Relaxed structures: VSe

Biaxial strain was applied to VSe in the (10-10) plane. Positive strain is tensile. The atoms and the rest of the lattice relaxed, so that the only stress is the imposed one.

VSe (P63/mmc), -2.4% biaxial strain in the (10-10) plane, spin-polarized, not the ground state, relaxed in r2SCAN:
{"group": "Cmcm", "cell": {"a": 3.698, "b": 6.687, "c": 6.05}, "sites": [["Se", "4c", 0, 0.3299, 0.25], ["V", "4a", 0, 0, 0]]}

VSe (P63/mmc), -2.4% biaxial strain in the (10-10) plane, spin-polarized, not the ground state, relaxed in PBEsol:
{"group": "Cmcm", "cell": {"a": 3.568, "b": 6.511, "c": 5.614}, "sites": [["Se", "4c", 0, 0.328, 0.25], ["V", "4a", 0, 0, 0]]}

VSe (P63/mmc), -1.2% biaxial strain in the (10-10) plane, spin-polarized, not the ground state, relaxed in r2SCAN:
{"group": "Cmcm", "cell": {"a": 3.743, "b": 6.625, "c": 6.124}, "sites": [["Se", "4c", 0, 0.3316, 0.25], ["V", "4a", 0, 0, 0]]}

VSe (P63/mmc), -1.2% biaxial strain in the (10-10) plane, spin-polarized, not the ground state, relaxed in PBEsol:
{"group": "Cmcm", "cell": {"a": 3.612, "b": 6.42, "c": 5.683}, "sites": [["Se", "4c", 0, 0.3307, 0.25], ["V", "4a", 0, 0, 0]]}

VSe (P63/mmc), +1.2% biaxial strain in the (10-10) plane, spin-polarized, not the ground state, relaxed in r2SCAN:
{"group": "Cmcm", "cell": {"a": 3.834, "b": 6.501, "c": 6.273}, "sites": [["Se", "4c", 0, 0.335, 0.25], ["V", "4a", 0, 0, 0]]}

VSe (P63/mmc), +1.2% biaxial strain in the (10-10) plane, spin-polarized, not the ground state, relaxed in PBEsol:
{"group": "Cmcm", "cell": {"a": 3.699, "b": 6.242, "c": 5.821}, "sites": [["Se", "4c", 0, 0.3361, 0.25], ["V", "4a", 0, 0, 0]]}

VSe (P63/mmc), +2.4% biaxial strain in the (10-10) plane, spin-polarized, not the ground state, relaxed in r2SCAN:
{"group": "Cmcm", "cell": {"a": 3.88, "b": 6.439, "c": 6.347}, "sites": [["Se", "4c", 0, 0.3366, 0.25], ["V", "4a", 0, 0, 0]]}

VSe (P63/mmc), +2.4% biaxial strain in the (10-10) plane, spin-polarized, not the ground state, relaxed in PBEsol:
{"group": "Cmcm", "cell": {"a": 3.743, "b": 6.148, "c": 5.89}, "sites": [["Se", "4c", 0, 0.3391, 0.25], ["V", "4a", 0, 0, 0]]}

VSe (P63/mmc), +2.4% biaxial strain in the (10-10) plane, other dimensions held, spin-polarized, not the ground state, relaxed in r2SCAN:
{"group": "Cmcm", "cell": {"a": 3.88, "b": 6.563, "c": 6.347}, "sites": [["Se", "4c", 0, 0.3349, 0.25], ["V", "4a", 0, 0, 0]]}

VSe (P63/mmc), +2.4% biaxial strain in the (10-10) plane, other dimensions held, spin-polarized, not the ground state, relaxed in PBEsol:
{"group": "Cmcm", "cell": {"a": 3.743, "b": 6.332, "c": 5.89}, "sites": [["Se", "4c", 0, 0.3356, 0.25], ["V", "4a", 0, 0, 0]]}
